Crystal record: VPt2Ni2 (C2/m)

This crystal was built from WPt2Ni2 (C2/m) by replacing W by V.

Method
r2SCAN: meta-GGA DFT (our DFT code), gave the structure
PBEsol: plane-wave DFT (our DFT code), relaxed for itself
RPA@r2SCAN: random-phase approximation (VASP), at the r2SCAN geometry

Computing times, on virtual CPUs of a shared AMD EPYC server
Method | k-points | One run
r2SCAN (our DFT code) | 12×12×9 | 1.7 min on 1 CPU
PBEsol (our DFT code) | 12×12×9 | 78 s on 1 CPU
r2SCAN (our DFT code, second run) | 12×12×9 | 68 s on 1 CPU
RPA@r2SCAN (VASP) | n/a | not given
PBEsol+DMFT (w2dynamics) | 10×10×10 | not given
One run is the wall time to compute the 5-atom cell from scratch, at fixed geometry with those k-points, plus any analysis of its bands, orbitals and charges, which differs between methods. The RPA's time for a cell covers about twenty starts of its program, on the primitive cell and several k-meshes, which count as one run. DMFT's k-points and times are for primitive cells, which can have fewer atoms, and one run covers its bands and all the iterations of its loop.

The properties listed below are for a state with no moment on Ni. The RPA's numerical error is about 5 meV per atom in a crystal with a clear gap and 15 in one without, or at times three times that, so it doesn't resolve smaller differences. Its formation energies count from magnetic elements whose own energies can be 0.1 to 0.2 eV per atom off. The density of states is a broadened average over interpolated bands, and can be 20% or more from the value at the Fermi level itself.

Structure
{"space_group": "C2/m (No. 12)", "abc_angstrom": [8.303, 3.69, 5.875], "angles": [90, 134.37, 90], "sites": [["Ni", "4i", 0.7993, 0, 0.1912], ["V", "2a", 0, 0, 0], ["Pt", "4i", 0.591, 0, 0.3827]]}

Stability
At 0 K, r2SCAN finds no imaginary vibration at the zone centre.

Properties
Formation energy (eV/atom): r2SCAN gives −0.328, PBEsol gives −0.341, RPA@r2SCAN gives −0.344
Volume per atom (Å³): r2SCAN gives 12.87, PBEsol gives 12.70
Bulk modulus (GPa): PBEsol gives 261
Density of states at E_F (states/eV per atom): r2SCAN gives 1.30, PBEsol gives 1.34
Shear modulus (GPa): PBEsol gives 101
Debye temperature from elasticity (K): PBEsol gives 377

It has no band gap in r2SCAN, and the states at the Fermi level are mainly Ni d, Pt d and V d. The machine-learned potential SevenNet-0 disagrees on the shear modulus, giving 46 GPa. Dynamical mean-field theory (PBEsol+DMFT in w2dynamics; U = 8.5 eV and J = 0.93 eV on Ni d; U = 4.9 eV and J = 0.64 eV on V d) describes the paramagnet at 600 K. Such results depend on U and J. The paramagnet is a Fermi liquid. It has a mass enhancement of 1.5 and no large unscreened d moment.